Relaxed structures: Hf2Zr2C3

Films of Hf2Zr2C3 with (001) faces were cut to different thicknesses. Each has the bulk's composition, and bare surfaces. Indices refer to the conventional cell of the ordered crystal (P-1). The in-plane lattice was held at the bulk's, and all atoms relaxed.

The (001) surface of Hf2Zr2C3 (P-1), 5.6 Å film, relaxed in r2SCAN:
7
Lattice="3.3141 -0.0011 0 -1.6552 5.456 0 0 0 17.1354" pbc="T T F"
Zr 0.005 1.998 6.612
C 1.662 3.343 7.198
Hf 0.006 4.902 7.87
C 0.004 0.946 8.568
Hf 1.662 2.445 9.265
C 0.005 4.004 9.937
Zr 1.663 5.349 10.523

The (001) surface of Hf2Zr2C3 (P-1), 5.6 Å film, relaxed in PBEsol:
7
Lattice="3.2889 -0.0014 0 -1.643 5.4117 0 0 0 17.1354" pbc="T T F"
Zr 0.004 1.986 6.626
C 1.649 3.327 7.195
Hf 0.005 4.864 7.883
C 0.004 0.938 8.568
Hf 1.649 2.423 9.253
C 0.005 3.96 9.941
Zr 1.65 5.301 10.509

The (001) surface of Hf2Zr2C3 (P-1), 11.2 Å film, relaxed in r2SCAN:
14
Lattice="3.3141 -0.0011 0 -1.6552 5.456 0 0 0 22.7395" pbc="T T F"
Zr 0.006 1.997 6.582
C 1.664 3.317 7.168
Hf 0.006 4.861 7.917
C 0.006 0.917 8.498
Hf 1.663 2.385 9.235
C 0.007 3.901 9.944
Zr 1.664 5.289 10.62
Zr 0.008 3.004 12.119
C 1.665 4.392 12.796
Hf 1.663 0.452 13.505
C 0.007 1.921 14.241
Hf 1.665 3.432 14.823
C 0.007 4.976 15.571
Zr 0.006 0.841 16.158

The (001) surface of Hf2Zr2C3 (P-1), 11.2 Å film, relaxed in PBEsol:
14
Lattice="3.2889 -0.0014 0 -1.643 5.4117 0 0 0 22.7395" pbc="T T F"
Zr 0.006 1.979 6.622
C 1.651 3.3 7.193
Hf 0.006 4.821 7.95
C 0.006 0.912 8.524
Hf 1.65 2.365 9.259
C 0.007 3.868 9.96
Zr 1.651 5.25 10.629
Zr 0.007 2.975 12.11
C 1.651 4.357 12.78
Hf 1.651 0.449 13.48
C 0.006 1.903 14.215
Hf 1.652 3.404 14.79
C 0.007 4.926 15.547
Zr 0.006 0.836 16.117

The (001) surface of Hf2Zr2C3 (P-1), 16.8 Å film, relaxed in r2SCAN:
21
Lattice="3.3141 -0.0011 0 -1.6552 5.456 0 0 0 28.3436" pbc="T T F"
Zr 0.007 2.004 6.558
C 1.665 3.323 7.14
Hf 0.007 4.866 7.894
C 0.007 0.919 8.472
Hf 1.665 2.385 9.208
C 0.008 3.904 9.922
Zr 1.665 5.287 10.596
Zr 0.009 2.991 12.087
C 1.667 4.374 12.768
Hf 1.664 0.41 13.551
C 0.008 1.892 14.172
Hf 1.667 3.373 14.793
C 0.009 4.865 15.576
Zr 0.007 0.793 16.257
Zr 0.011 3.952 17.748
C 1.668 5.335 18.422
Hf 1.666 1.398 19.136
C 0.01 2.865 19.872
Hf 1.668 4.373 20.45
C 1.666 0.46 21.204
Zr 0.009 1.78 21.786

The (001) surface of Hf2Zr2C3 (P-1), 16.8 Å film, relaxed in PBEsol:
21
Lattice="3.2889 -0.0014 0 -1.643 5.4117 0 0 0 28.3436" pbc="T T F"
Zr 0.007 1.985 6.622
C 1.652 3.307 7.189
Hf 0.007 4.827 7.95
C 0.007 0.914 8.524
Hf 1.652 2.366 9.256
C 0.008 3.871 9.962
Zr 1.652 5.249 10.63
Zr 0.009 2.962 12.104
C 1.653 4.339 12.778
Hf 1.652 0.407 13.549
C 0.008 1.877 14.172
Hf 1.653 3.345 14.795
C 0.009 4.825 15.566
Zr 0.008 0.792 16.24
Zr 0.01 3.915 17.714
C 1.654 5.292 18.381
Hf 1.653 1.386 19.088
C 0.009 2.839 19.82
Hf 1.655 4.337 20.393
C 1.653 0.445 21.155
Zr 0.009 1.768 21.721
